Relaxed structures: Ti2CoCu

In Ti2CoCu, every Co atom was replaced by Al or Ru. Each began in the structure of Ti2CoCu, and the atoms and the lattice relaxed within its symmetry.

Ti2CoCu (P4mm), spin-polarized, relaxed in PBE (GPAW):
{"group": "P4mm", "cell": {"a": 3.075, "c": 5.894}, "sites": [["Co", "1b", 0.5, 0.5, 0.1264], ["Cu", "1a", 0, 0, 0.8883], ["Ti", "1a", 0, 0, 0.3421], ["Ti", "1b", 0.5, 0.5, 0.6432]]}

Ti2CoCu (P4mm), spin-polarized, relaxed in AM05 (SIESTA):
{"group": "P4mm", "cell": {"a": 3.026, "c": 5.8}, "sites": [["Co", "1b", 0.5, 0.5, 0.1258], ["Cu", "1a", 0, 0, 0.8881], ["Ti", "1a", 0, 0, 0.3411], ["Ti", "1b", 0.5, 0.5, 0.645]]}

Ti2AlCu (P4mm), relaxed in AM05 (SIESTA):
{"group": "P4mm", "cell": {"a": 2.855, "c": 7.313}, "sites": [["Al", "1b", 0.5, 0.5, 0.0965], ["Cu", "1a", 0, 0, 0.8875], ["Ti", "1a", 0, 0, 0.3712], ["Ti", "1b", 0.5, 0.5, 0.6448]]}

Ti2RuCu (P4mm), relaxed in PBE (GPAW):
{"group": "P4mm", "cell": {"a": 3.181, "c": 5.79}, "sites": [["Cu", "1a", 0, 0, 0.8712], ["Ru", "1b", 0.5, 0.5, 0.1288], ["Ti", "1a", 0, 0, 0.3522], ["Ti", "1b", 0.5, 0.5, 0.6478]]}

Ti2RuCu (P4mm), relaxed in AM05 (SIESTA):
{"group": "P4mm", "cell": {"a": 3.14, "c": 5.722}, "sites": [["Cu", "1a", 0, 0, 0.8712], ["Ru", "1b", 0.5, 0.5, 0.1272], ["Ti", "1a", 0, 0, 0.3527], ["Ti", "1b", 0.5, 0.5, 0.6489]]}

Ti2AlCu (P4mm), held on the lattice of Ti2CoCu, relaxed in PBEsol (VASP):
{"group": "P4mm", "cell": {"a": 3.025, "c": 5.812}, "sites": [["Al", "1b", 0.5, 0.5, 0.1049], ["Cu", "1a", 0, 0, 0.886], ["Ti", "1a", 0, 0, 0.3754], ["Ti", "1b", 0.5, 0.5, 0.6337]]}

Ti2AlCu (P4mm), held on the lattice of Ti2CoCu, relaxed in AM05 (SIESTA):
{"group": "P4mm", "cell": {"a": 3.027, "c": 5.8}, "sites": [["Al", "1b", 0.5, 0.5, 0.1058], ["Cu", "1a", 0, 0, 0.8847], ["Ti", "1a", 0, 0, 0.3756], ["Ti", "1b", 0.5, 0.5, 0.6339]]}
